Orthorhombic Pb3HgSTe3 from first principles

Pb3HgSTe3 was derived from Pb3ZnSTe3 (Amm2; itself made from PbTe by substitution) by replacing Zn by Hg.

Structure relaxed by r2SCAN in our DFT code. Relaxed separately: the hybrid HSE06 (VASP).

Computing times, on virtual CPUs of a shared AMD EPYC server
Method | k-points | One run
r2SCAN (our DFT code) | 6×4×4 | 92 s on 1 CPU
GLLB-SC (GPAW) | 6×4×4 | not given
TASK (VASP) | 6×4×4 | not given
PBEsol0 (VASP) | 4×2×2 | not given
HSE06 (VASP) | 4×2×2 | not given
One run is the wall time to compute the 8-atom cell from scratch, at fixed geometry with those k-points, plus any analysis of its bands, orbitals and charges, which differs between methods. Semilocal runs correct the energies, forces and stresses of HSE06 (VASP) for a coarse k-mesh, and a single run's time leaves them out.

Spin-orbit coupling is left out of the properties listed below, though the crystal holds Hg, Pb and Te. The formation energy's elemental references include the S8 molecule. For the thermal conductivity, force constants were fitted to randomly displaced supercells, with k-meshes of their own, for the phonons' Boltzmann equation with three-phonon, four-phonon and isotope scattering. The crystal is perfect, ordered and at its 0 K volume, and conduction and scattering by electrons are left out. With r2SCAN or PBEsol, half of about 90 measured crystals came within a fifth and nine in ten within a factor of 2, not counting the softest and most anharmonic, for which no value is given. Heat that tunnels between modes is added, by Wigner's formula. A random alloy can conduct several times less than an ordered one, and tens of times less if its masses differ widely. A learned potential lacks long-range dipole forces, and is typically 10 to 25% from DFT. The HSE06 k-mesh is coarse, which can put its gap about 0.05 eV off.

data_Pb3HgSTe3
_symmetry_space_group_name_H-M 'Amm2'
_symmetry_Int_Tables_number 38
_cell_length_a 4.542
_cell_length_b 12.051
_cell_length_c 9.731
_cell_angle_alpha 90
_cell_angle_beta 90
_cell_angle_gamma 90
loop_
_atom_site_label
_atom_site_fract_x
_atom_site_fract_y
_atom_site_fract_z
S1 0.5 0 0.4438
Hg1 0 0 0.8289
Te1 0 0.2768 0.222
Te2 0.5 0 0.0116
Pb1 0.5 0.2702 0.0003
Pb2 0 0 0.2711

Method | Band gap (eV) | Formation energy (eV/atom) | Volume per atom (Å³) | Mean lattice thermal conductivity at 300 K (W/(m K))
r2SCAN | 0.73 | −0.422 | 33.29 | 0.580
HSE06 | 1.04 | −0.383 | 33.23 | n/a

In r2SCAN the gap is indirect; the valence edge is mainly Te p, Pb s and S p; the conduction edge is mainly Pb p and Hg s. The hybrid PBEsol0 in the program VASP disagrees on the band gap, giving 1.55 eV. Local-orbital PBEsol in the program CP2K disagrees on the band gap, giving 0.24 eV.

At 0 K, r2SCAN finds no imaginary vibration at the zone centre.